Crystal record: CsRbPtCl6 (F-43m)

CsRbPtCl6 was built from Rb2PtCl6 (Fm-3m) by replacing 50% of the Rb by Cs in an ordered pattern.

The geometry is from PBE (VASP, 450 eV cutoff) under symmetry constraints. Single-point runs followed with the hybrid HSE06@PBE (GPAW) and r2SCAN (GPAW). Values from the machine-learned potential MACE-MPA-0 follow a separate relaxation.

Computing times, on virtual CPUs of a shared server
Method | k-points | One run
PBE (VASP) | 5×5×5 | not given
r2SCAN (GPAW) | 5×5×5 | 4.4 min on 2 CPUs
HSE06@PBE (GPAW) | 3×3×3 | 90 s on 4 CPUs
MACE-MPA-0 | n/a | under 1 s on 1 CPU
One run is the wall time to compute the 9-atom cell from scratch, at fixed geometry with those k-points, plus any analysis of its bands, orbitals and charges, which differs between methods.

The HSE06@PBE k-mesh misses a band edge, which was reached by a step of 0.22 eV along the PBE bands. Spin-orbit coupling is left out of the properties listed below, though the crystal holds Pt.

Property | Method and value
Band gap (eV) | PBE gives 1.97, HSE06@PBE gives 3.38, r2SCAN gives 2.27
Formation energy (eV/atom) | PBE gives −1.286, MACE-MPA-0 gives −1.378
Volume per atom (Å³) | PBE gives 31.27, MACE-MPA-0 gives 32.57
Mean static permittivity | PBE gives 6.8
Bulk modulus (GPa) | PBE gives 10, MACE-MPA-0 gives 9
Harmonic-mean electron mass (m_e) | PBE gives 0.937, r2SCAN gives 0.958
Harmonic-mean hole mass (m_e) | PBE gives 3.38, r2SCAN gives 3.48
Mean electronic permittivity | PBE gives 2.98
Shear modulus (GPa) | PBE gives 5, MACE-MPA-0 gives 6
Debye temperature from elasticity (K) | PBE gives 127, MACE-MPA-0 gives 134

In PBE the gap is direct; the valence edge is mainly Pt d and Cl p; the conduction edge is mainly Pt d and Cl p.

At 0 K, PBE finds no imaginary vibration at the zone centre.

The crystal is cubic, F-43m (No. 216), with a = 10.403 Å. Its sites are Cl 24f (0, 0, 0.2258); Cs 4d (1/4, 1/4, 3/4); Rb 4c (1/4, 1/4, 1/4); Pt 4a (0, 0, 0). Pt has 6 Cl at 2.35 Å.